Relaxed structures: SnGe5Se5Te

In SnGe5Se5Te, every Ge atom was replaced by Cd or Hg. Each began in the structure of SnGe5Se5Te, and the atoms and the lattice relaxed within its symmetry.

SnCd5Se5Te (P3m1), unstable to distortion according to a learned potential, relaxed in PBEsol:
{"group": "P3m1", "cell": {"a": 4.06, "c": 19.88}, "sites": [["Cd", "1a", 0, 0, 0.0134], ["Cd", "1a", 0, 0, 0.4905], ["Cd", "1b", "1/3", "2/3", 0.1725], ["Cd", "1c", "2/3", "1/3", 0.3312], ["Cd", "1c", "2/3", "1/3", 0.8309], ["Se", "1a", 0, 0, 0.2527], ["Se", "1a", 0, 0, 0.7497], ["Se", "1b", "1/3", "2/3", 0.4143], ["Se", "1c", "2/3", "1/3", 0.0914], ["Se", "1c", "2/3", "1/3", 0.5732], ["Sn", "1b", "1/3", "2/3", 0.661], ["Te", "1b", "1/3", "2/3", 0.9193]]}

SnHg5Se5Te (P3m1), unstable to distortion according to a learned potential, relaxed in PBEsol:
{"group": "P3m1", "cell": {"a": 4.069, "c": 20.077}, "sites": [["Hg", "1a", 0, 0, 0.0126], ["Hg", "1a", 0, 0, 0.4901], ["Hg", "1b", "1/3", "2/3", 0.1731], ["Hg", "1c", "2/3", "1/3", 0.3317], ["Hg", "1c", "2/3", "1/3", 0.8303], ["Se", "1a", 0, 0, 0.2528], ["Se", "1a", 0, 0, 0.7454], ["Se", "1b", "1/3", "2/3", 0.4165], ["Se", "1c", "2/3", "1/3", 0.09], ["Se", "1c", "2/3", "1/3", 0.5786], ["Sn", "1b", "1/3", "2/3", 0.6606], ["Te", "1b", "1/3", "2/3", 0.9181]]}

SnCd5Se5Te (P3m1), held on the lattice of SnGe5Se5Te, relaxed in r2SCAN (doubtful):
{"group": "P3m1", "cell": {"a": 4.008, "c": 21.726}, "sites": [["Cd", "1a", 0, 0, 0.0145], ["Cd", "1a", 0, 0, 0.4899], ["Cd", "1b", "1/3", "2/3", 0.1731], ["Cd", "1c", "2/3", "1/3", 0.3313], ["Cd", "1c", "2/3", "1/3", 0.8293], ["Se", "1a", 0, 0, 0.2526], ["Se", "1a", 0, 0, 0.7515], ["Se", "1b", "1/3", "2/3", 0.4131], ["Se", "1c", "2/3", "1/3", 0.092], ["Se", "1c", "2/3", "1/3", 0.5719], ["Sn", "1b", "1/3", "2/3", 0.6599], ["Te", "1b", "1/3", "2/3", 0.9206]]}

SnCd5Se5Te (P3m1), held on the lattice of SnGe5Se5Te, relaxed in PBEsol:
{"group": "P3m1", "cell": {"a": 4.0, "c": 20.206}, "sites": [["Cd", "1a", 0, 0, 0.0136], ["Cd", "1a", 0, 0, 0.4905], ["Cd", "1b", "1/3", "2/3", 0.1728], ["Cd", "1c", "2/3", "1/3", 0.3315], ["Cd", "1c", "2/3", "1/3", 0.8303], ["Se", "1a", 0, 0, 0.2527], ["Se", "1a", 0, 0, 0.75], ["Se", "1b", "1/3", "2/3", 0.414], ["Se", "1c", "2/3", "1/3", 0.0915], ["Se", "1c", "2/3", "1/3", 0.573], ["Sn", "1b", "1/3", "2/3", 0.6607], ["Te", "1b", "1/3", "2/3", 0.9195]]}
